Relaxed structures: CdS

In CdS, a fraction x of the Cd atoms was replaced by Hg. Every composition used one cell of 24 atoms with 12 of these sites, and the atoms and the lattice relaxed.

CdS (Cm), relaxed in PBEsol (VASP):
{"group": "Cm", "cell": {"a": 7.144, "b": 4.129, "c": 20.327, "beta": 96.72}, "sites": [["Cd", "2a", 0, 0, 0], ["Cd", "2a", 0.1111, 0.5, 0.8333], ["Cd", "2a", 0.1113, 0, 0.3333], ["Cd", "2a", 0.2222, 0, 0.6666], ["Cd", "2a", 0.3332, 0.5, 0.5], ["Cd", "2a", 0.389, 0, 0.1667], ["S", "2a", 0.0417, 0, 0.1251], ["S", "2a", 0.1527, 0.5, 0.9585], ["S", "2a", 0.1528, 0, 0.4584], ["S", "2a", 0.2638, 0, 0.7917], ["S", "2a", 0.3749, 0.5, 0.6252], ["S", "2a", 0.4309, 0, 0.2919]]}

Cd3HgS4 (Pm), relaxed in PBEsol (VASP):
{"group": "Pm", "cell": {"a": 7.157, "b": 4.142, "c": 20.37, "beta": 96.71}, "sites": [["Cd", "1a", 0.0005, 0, 0], ["Cd", "1a", 0.1677, 0, 0.4994], ["Cd", "1a", 0.3882, 0, 0.1665], ["Cd", "1a", 0.7786, 0, 0.3338], ["Cd", "1a", 0.8893, 0, 0.6672], ["Cd", "1b", 0.1098, 0.5, 0.8329], ["Cd", "1b", 0.2777, 0.5, 0.3335], ["Cd", "1b", 0.3882, 0.5, 0.6668], ["Cd", "1b", 0.4996, 0.5, 0.0006], ["Hg", "1a", 0.6108, 0, 0.8332], ["Hg", "1b", 0.6667, 0.5, 0.5001], ["Hg", "1b", 0.8894, 0.5, 0.1665], ["S", "1a", 0.1255, 0, 0.3745], ["S", "1a", 0.3473, 0, 0.0417], ["S", "1a", 0.5684, 0, 0.7072], ["S", "1a", 0.7344, 0, 0.2088], ["S", "1a", 0.8502, 0, 0.5422], ["S", "1a", 0.9603, 0, 0.875], ["S", "1b", 0.0688, 0.5, 0.7081], ["S", "1b", 0.2387, 0.5, 0.2085], ["S", "1b", 0.3448, 0.5, 0.5417], ["S", "1b", 0.4557, 0.5, 0.8756], ["S", "1b", 0.625, 0.5, 0.3741], ["S", "1b", 0.8472, 0.5, 0.0404]]}

HgS (Cm), relaxed in PBEsol (VASP):
{"group": "Cm", "cell": {"a": 7.211, "b": 4.166, "c": 20.545, "beta": 96.71}, "sites": [["Hg", "2a", 0.1105, 0.5, 0.8334], ["Hg", "2a", 0.1117, 0, 0.3334], ["Hg", "2a", 0.222, 0, 0.6668], ["Hg", "2a", 0.3333, 0.5, 0.5], ["Hg", "2a", 0.3892, 0, 0.1667], ["Hg", "2a", 0.4997, 0.5, 0], ["S", "2a", 0.0422, 0, 0.125], ["S", "2a", 0.1527, 0, 0.4584], ["S", "2a", 0.1527, 0.5, 0.9584], ["S", "2a", 0.2635, 0, 0.7917], ["S", "2a", 0.3749, 0.5, 0.6252], ["S", "2a", 0.431, 0, 0.2918]]}
